Relaxed structures: GeSb2Se4

Biaxial strain was applied to a sheet of GeSb2Se4 in its plane. Positive strain is tensile. Only the atoms relaxed in the strained cells.

A sheet of GeSb2Se4, -1.5% biaxial strain in its plane, relaxed in rev-vdW-DF2 (VASP):
7
Lattice="3.928 0 0 -1.964 3.4017 0 0 0 23.4133" pbc="T T F"
Se 0 0 6.368
Sb 1.964 1.134 7.981
Se 0 2.268 9.928
Sb 0 0 11.862
Se 1.964 1.134 13.511
Ge 0 2.268 15.754
Se 0 0 17.067

A sheet of GeSb2Se4, -0.75% biaxial strain in its plane, relaxed in rev-vdW-DF2 (VASP):
7
Lattice="3.9579 0 0 -1.9789 3.4276 0 0 0 23.4133" pbc="T T F"
Se 0 0 6.414
Sb 1.979 1.143 8.013
Se 0 2.285 9.947
Sb 0 0 11.868
Se 1.979 1.143 13.502
Ge 0 2.285 15.713
Se 0 0 17.014

A sheet of GeSb2Se4, +0.75% biaxial strain in its plane, relaxed in rev-vdW-DF2 (VASP):
7
Lattice="4.0177 0 0 -2.0088 3.4794 0 0 0 23.4133" pbc="T T F"
Se 0 0 6.493
Sb 2.009 1.16 8.063
Se 0 2.32 9.973
Sb 0 0 11.866
Se 2.009 1.16 13.471
Ge 0 2.32 15.665
Se 0 0 16.939

A sheet of GeSb2Se4, +1.5% biaxial strain in its plane, relaxed in rev-vdW-DF2 (VASP):
7
Lattice="4.0476 0 0 -2.0238 3.5053 0 0 0 23.4133" pbc="T T F"
Se 0 0 6.537
Sb 2.024 1.168 8.091
Se 0 2.337 9.99
Sb 0 0 11.865
Se 2.024 1.168 13.455
Ge 0 2.337 15.635
Se 0 0 16.896
